Relaxed structures: RbAgHfTe3

Films of RbAgHfTe3 with (010) faces were cut to different thicknesses. Each has the bulk's composition, and bare surfaces. The in-plane lattice was held at the bulk's, and all atoms relaxed.

The (010) surface of RbAgHfTe3 (P21/m), 6.2 Å film, relaxed in PBEsol (VASP):
18
Lattice="10.7961 -0.0046 0 -3.4508 8.3466 0 0 0 17.1645" pbc="T T F"
Te 6.098 1.351 5.754
Rb 4.832 6.58 6.035
Te -0.498 3.979 6.168
Te -1.717 7.581 6.597
Hf 8.158 2.614 7.01
Ag 0.906 7.913 6.965
Ag 6.466 0.501 8.582
Te 9.303 0.598 8.582
Rb 1.792 2.29 8.582
Te 7.166 4.72 8.582
Hf -0.817 5.859 8.582
Te 2.1 6 8.582
Hf 8.158 2.614 10.155
Ag 0.906 7.913 10.2
Te -1.717 7.581 10.568
Te -0.498 3.979 10.997
Rb 4.832 6.58 11.13
Te 6.098 1.351 11.411
